Relaxed structures: Sc2GeSe4

In Sc2GeSe4, every Se atom was replaced by O, S or Te. Each began in the structure of Sc2GeSe4, and the atoms and the lattice relaxed within its symmetry.

Sc2GeSe4 (Fd-3m), relaxed in PBEsol (VASP):
{"group": "Fd-3m", "origin": 2, "cell": {"a": 11.193}, "sites": [["Ge", "8b", 0.125, 0.125, 0.625], ["Sc", "16c", 0, 0, 0], ["Se", "32e", 0.0097, 0.0097, 0.2403]]}

Sc2GeSe4 (Fd-3m), relaxed in GAM (VASP):
{"group": "Fd-3m", "origin": 2, "cell": {"a": 11.52}, "sites": [["Ge", "8b", 0.125, 0.125, 0.625], ["Sc", "16c", 0, 0, 0], ["Se", "32e", 0.0111, 0.0111, 0.2389]]}

Sc2GeSe4 (Fd-3m), relaxed in HSE06 (VASP):
{"group": "Fd-3m", "origin": 2, "cell": {"a": 11.334}, "sites": [["Ge", "8b", 0.125, 0.125, 0.625], ["Sc", "16c", 0, 0, 0], ["Se", "32e", 0.0107, 0.0107, 0.2393]]}

Sc2GeSe4 (Fd-3m), relaxed in LDA (SIESTA):
{"group": "Fd-3m", "origin": 2, "cell": {"a": 11.148}, "sites": [["Ge", "8b", 0.125, 0.125, 0.625], ["Sc", "16c", 0, 0, 0], ["Se", "32e", 0.0106, 0.0106, 0.2394]]}

Sc2GeO4 (Fd-3m), relaxed in PBEsol (VASP):
{"group": "Fd-3m", "origin": 2, "cell": {"a": 8.984}, "sites": [["Ge", "8b", 0.125, 0.125, 0.625], ["O", "32e", 0.0148, 0.0148, 0.2352], ["Sc", "16c", 0, 0, 0]]}

Sc2GeS4 (Fd-3m), relaxed in PBEsol (VASP):
{"group": "Fd-3m", "origin": 2, "cell": {"a": 10.682}, "sites": [["Ge", "8b", 0.125, 0.125, 0.625], ["S", "32e", 0.01, 0.01, 0.24], ["Sc", "16c", 0, 0, 0]]}

Sc2GeS4 (Fd-3m), relaxed in HSE06 (VASP):
{"group": "Fd-3m", "origin": 2, "cell": {"a": 10.829}, "sites": [["Ge", "8b", 0.125, 0.125, 0.625], ["S", "32e", 0.0112, 0.0112, 0.2388], ["Sc", "16c", 0, 0, 0]]}

Sc2GeTe4 (Fd-3m), relaxed in PBEsol (VASP):
{"group": "Fd-3m", "origin": 2, "cell": {"a": 12.031}, "sites": [["Ge", "8b", 0.125, 0.125, 0.625], ["Sc", "16c", 0, 0, 0], ["Te", "32e", 0.009, 0.009, 0.241]]}

Sc2GeTe4 (Fd-3m), relaxed in GAM (VASP):
{"group": "Fd-3m", "origin": 2, "cell": {"a": 12.419}, "sites": [["Ge", "8b", 0.125, 0.125, 0.625], ["Sc", "16c", 0, 0, 0], ["Te", "32e", 0.0105, 0.0105, 0.2395]]}

Sc2GeTe4 (Fd-3m), relaxed in HSE06 (VASP):
{"group": "Fd-3m", "origin": 2, "cell": {"a": 12.196}, "sites": [["Ge", "8b", 0.125, 0.125, 0.625], ["Sc", "16c", 0, 0, 0], ["Te", "32e", 0.0099, 0.0099, 0.2401]]}

Sc2GeTe4 (Fd-3m), relaxed in LDA (SIESTA):
{"group": "Fd-3m", "origin": 2, "cell": {"a": 11.969}, "sites": [["Ge", "8b", 0.125, 0.125, 0.625], ["Sc", "16c", 0, 0, 0], ["Te", "32e", 0.0095, 0.0095, 0.2405]]}

Sc2GeS4 (Fd-3m), held on the lattice of Sc2GeSe4, relaxed in r2SCAN (VASP):
{"group": "Fd-3m", "origin": 2, "cell": {"a": 11.315}, "sites": [["Ge", "8b", 0.125, 0.125, 0.625], ["S", "32e", 0.0134, 0.0134, 0.2366], ["Sc", "16c", 0, 0, 0]]}

Sc2GeS4 (Fd-3m), held on the lattice of Sc2GeSe4, relaxed in PBEsol (VASP):
{"group": "Fd-3m", "origin": 2, "cell": {"a": 11.193}, "sites": [["Ge", "8b", 0.125, 0.125, 0.625], ["S", "32e", 0.0131, 0.0131, 0.2369], ["Sc", "16c", 0, 0, 0]]}

Sc2GeS4 (Fd-3m), held on the lattice of Sc2GeSe4, relaxed in HSE06 (VASP):
{"group": "Fd-3m", "origin": 2, "cell": {"a": 11.335}, "sites": [["Ge", "8b", 0.125, 0.125, 0.625], ["S", "32e", 0.014, 0.014, 0.236], ["Sc", "16c", 0, 0, 0]]}
